HfTiC2 (Pmmn)

HfTiC2 was derived from HfTiSi2 (P21/m; itself made from TiSi by substitution) by replacing Si by C.

PBEsol: plane-wave DFT (VASP), gave the structure
SevenNet-l3i5: machine-learned potential, relaxed for itself
PBEsol+D3(BJ): plane-wave DFT (our DFT code), relaxed for itself

Computing times, on virtual CPUs of a shared Intel Xeon (Granite Rapids) server
Method | k-points | One run
PBEsol (VASP) | 9×12×7 | not given
PBEsol+D3(BJ) (our DFT code) | 9×12×7 | 1.8 min on 1 CPU
SevenNet-l3i5 | n/a | under 1 s on 1 CPU
One run is the wall time to compute the 8-atom cell from scratch, at fixed geometry with those k-points, plus any analysis of its bands, orbitals and charges, which differs between methods.

The density of states is a broadened average over interpolated bands, and can be 20% or more from the value at the Fermi level itself. The formation energy's elemental references include diamond-cubic C.

Property | Method and value
Formation energy (eV/atom) | PBEsol gives −0.927, SevenNet-l3i5 gives −0.912, PBEsol+D3(BJ) gives −0.954
Volume per atom (Å³) | PBEsol gives 11.11, SevenNet-l3i5 gives 11.45, PBEsol+D3(BJ) gives 10.85
Bulk modulus (GPa) | SevenNet-l3i5 gives 241
Density of states at E_F (states/eV per atom) | PBEsol gives 0.15, PBEsol+D3(BJ) gives 0.14

It has no band gap in PBEsol, and the states at the Fermi level are mainly C p and Ti d.

At 0 K, SevenNet-l3i5 finds no imaginary vibration in a supercell of 32 atoms.

Orthorhombic, Pmmn (No. 59, origin choice 1), with a = 3.153 Å, b = 4.476 Å, c = 6.296 Å
C 2a (0, 0, 0.614), 2a (0, 0, 0.134)
Ti 2b (1/2, 0, 0.378)
Hf 2b (0, 1/2, 0.130)